Relaxed structures: Nb5Si3

The amount of Bi in Nb5Si3 was varied, by putting it in place of one Si atom in cells of 32 and 16 atoms. In each cell the atoms and the lattice relaxed.

Nb5Si3 (P63/mcm), relaxed in HSEsol+SOC:
{"group": "P6_3/mcm", "cell": {"a": 7.489, "c": 5.199}, "sites": [["Nb", "4d", "1/3", "2/3", 0], ["Nb", "6g", 0, 0.2499, 0.25], ["Si", "6g", 0, 0.3931, 0.75]]}

Bi substituting for Si in Nb5Si3 (P63/mcm), 8.33% Bi, relaxed in r2SCAN:
{"group": "Amm2", "cell": {"a": 10.583, "b": 13.337, "c": 7.533}, "sites": [["Bi", "2b", 0.5, 0, 0.6123], ["Nb", "2a", 0, 0, 0.2224], ["Nb", "2b", 0.5, 0, 0.2181], ["Nb", "4c", 0.2251, 0, 0.7647], ["Nb", "4d", 0, 0.1254, 0.8648], ["Nb", "4e", 0.5, 0.1282, 0.8993], ["Nb", "8f", 0.1243, 0.1675, 0.4961], ["Nb", "8f", 0.2577, 0.1285, 0.1299], ["Nb", "8f", 0.3706, 0.1709, 0.499], ["Si", "2a", 0, 0, 0.589], ["Si", "4c", 0.2438, 0, 0.3928], ["Si", "4d", 0, 0.196, 0.1907], ["Si", "4e", 0.5, 0.2024, 0.2085], ["Si", "8f", 0.249, 0.1944, 0.8041]]}

Bi substituting for Si in Nb5Si3 (P63/mcm), 8.33% Bi, relaxed in PBEsol:
{"group": "Amm2", "cell": {"a": 10.519, "b": 13.234, "c": 7.5}, "sites": [["Bi", "2b", 0.5, 0, 0.6114], ["Nb", "2a", 0, 0, 0.2263], ["Nb", "2b", 0.5, 0, 0.2222], ["Nb", "4c", 0.2268, 0, 0.7636], ["Nb", "4d", 0, 0.1253, 0.8658], ["Nb", "4e", 0.5, 0.1285, 0.8974], ["Nb", "8f", 0.1242, 0.1673, 0.4964], ["Nb", "8f", 0.2566, 0.1277, 0.1288], ["Nb", "8f", 0.3708, 0.1714, 0.499], ["Si", "2a", 0, 0, 0.5911], ["Si", "4c", 0.2447, 0, 0.393], ["Si", "4d", 0, 0.196, 0.1914], ["Si", "4e", 0.5, 0.2013, 0.2075], ["Si", "8f", 0.2486, 0.1947, 0.8037]]}

Bi substituting for Si in Nb5Si3 (P63/mcm), 8.33% Bi, relaxed in r2SCAN+SOC:
{"group": "Amm2", "cell": {"a": 10.587, "b": 13.338, "c": 7.534}, "sites": [["Bi", "2b", 0.5, 0, 0.611], ["Nb", "2a", 0, 0, 0.2248], ["Nb", "2b", 0.5, 0, 0.2127], ["Nb", "4c", 0.2258, 0, 0.7647], ["Nb", "4d", 0, 0.1256, 0.8652], ["Nb", "4e", 0.5, 0.1277, 0.8991], ["Nb", "8f", 0.1242, 0.1677, 0.4967], ["Nb", "8f", 0.2579, 0.1288, 0.1301], ["Nb", "8f", 0.3705, 0.1708, 0.4987], ["Si", "2a", 0, 0, 0.59], ["Si", "4c", 0.2422, 0, 0.393], ["Si", "4d", 0, 0.1958, 0.1912], ["Si", "4e", 0.5, 0.2026, 0.2081], ["Si", "8f", 0.2489, 0.1942, 0.8042]]}

Bi substituting for Si in Nb5Si3 (P63/mcm), 8.33% Bi, relaxed in HSE06:
{"group": "Amm2", "cell": {"a": 10.542, "b": 13.297, "c": 7.495}, "sites": [["Bi", "2b", 0.5, 0, 0.614], ["Nb", "2a", 0, 0, 0.2129], ["Nb", "2b", 0.5, 0, 0.2212], ["Nb", "4c", 0.2232, 0, 0.7672], ["Nb", "4d", 0, 0.1248, 0.8641], ["Nb", "4e", 0.5, 0.1274, 0.9016], ["Nb", "8f", 0.1245, 0.1672, 0.4951], ["Nb", "8f", 0.2586, 0.1284, 0.1298], ["Nb", "8f", 0.3707, 0.1704, 0.4996], ["Si", "2a", 0, 0, 0.5867], ["Si", "4c", 0.2456, 0, 0.3925], ["Si", "4d", 0, 0.1965, 0.1898], ["Si", "4e", 0.5, 0.2029, 0.21], ["Si", "8f", 0.2492, 0.1945, 0.8042]]}

Bi substituting for Si in Nb5Si3 (P63/mcm), 16.7% Bi, relaxed in r2SCAN:
16
Lattice="0 0 5.2794 7.5709 0 0 3.7854 6.793 0" pbc="T T T"
Nb 1.441 0 1.32
Bi 4.53 0 1.32
Nb 6.683 1.807 1.32
Si 1.51 2.691 1.32
Si 5.295 4.102 1.32
Nb 2.898 4.986 1.32
Nb 3.757 2.348 2.665
Nb 7.542 4.445 2.665
Si 2.955 0 3.96
Nb 6.128 0 3.96
Nb 0.977 1.731 3.96
Si 6.072 2.653 3.96
Si 9.858 4.14 3.96
Nb 4.763 5.063 3.96
Nb 3.757 2.348 5.254
Nb 7.542 4.445 5.254

Bi substituting for Si in Nb5Si3 (P63/mcm), 16.7% Bi, relaxed in PBEsol:
16
Lattice="0 0 5.243 7.5244 0 0 3.7622 6.7512 0" pbc="T T T"
Nb 1.441 0 1.311
Bi 4.504 0 1.311
Nb 6.641 1.794 1.311
Si 1.501 2.672 1.311
Si 5.263 4.079 1.311
Nb 2.879 4.958 1.311
Nb 3.734 2.333 2.647
Nb 7.497 4.419 2.647
Si 2.941 0 3.932
Nb 6.076 0 3.932
Nb 0.971 1.72 3.932
Si 6.035 2.635 3.932
Si 9.797 4.116 3.932
Nb 4.733 5.031 3.932
Nb 3.734 2.333 5.218
Nb 7.497 4.419 5.218

Bi substituting for Si in Nb5Si3 (P63/mcm), 16.7% Bi, relaxed in r2SCAN+SOC:
16
Lattice="0 0 5.2796 7.5722 0 0 3.7861 6.7897 0" pbc="T T T"
Nb 1.441 0 1.32
Bi 4.536 0 1.32
Nb 6.686 1.807 1.32
Si 1.511 2.69 1.32
Si 5.297 4.1 1.32
Nb 2.9 4.983 1.32
Nb 3.758 2.345 2.665
Nb 7.544 4.445 2.665
Si 2.95 0 3.96
Nb 6.131 0 3.96
Nb 0.976 1.734 3.96
Si 6.073 2.652 3.96
Si 9.859 4.137 3.96
Nb 4.762 5.056 3.96
Nb 3.758 2.345 5.254
Nb 7.544 4.445 5.254

Bi substituting for Si in Nb5Si3 (P63/mcm), 16.7% Bi, relaxed in HSEsol+SOC:
16
Lattice="0 0 5.2287 7.4958 0 0 3.7479 6.719 0" pbc="T T T"
Nb 1.426 0 1.307
Bi 4.48 0 1.307
Nb 6.617 1.775 1.307
Si 1.495 2.665 1.307
Si 5.243 4.054 1.307
Nb 2.869 4.944 1.307
Nb 3.721 2.319 2.639
Nb 7.469 4.4 2.639
Si 2.932 0 3.922
Nb 6.061 0 3.922
Nb 0.966 1.705 3.922
Si 6.013 2.628 3.922
Si 9.761 4.091 3.922
Nb 4.713 5.014 3.922
Nb 3.721 2.319 5.204
Nb 7.469 4.4 5.204

Bi substituting for Si in Nb5Si3 (P63/mcm), 16.7% Bi, relaxed in HSE06:
16
Lattice="0 0 5.2598 7.5363 0 0 3.7682 6.7607 0" pbc="T T T"
Nb 1.424 0 1.315
Bi 4.5 0 1.315
Nb 6.654 1.788 1.315
Si 1.503 2.68 1.315
Si 5.271 4.08 1.315
Nb 2.886 4.973 1.315
Nb 3.74 2.337 2.656
Nb 7.508 4.424 2.656
Si 2.951 0 3.945
Nb 6.103 0 3.945
Nb 0.973 1.715 3.945
Si 6.046 2.642 3.945
Si 9.814 4.118 3.945
Nb 4.742 5.046 3.945
Nb 3.74 2.337 5.234
Nb 7.508 4.424 5.234
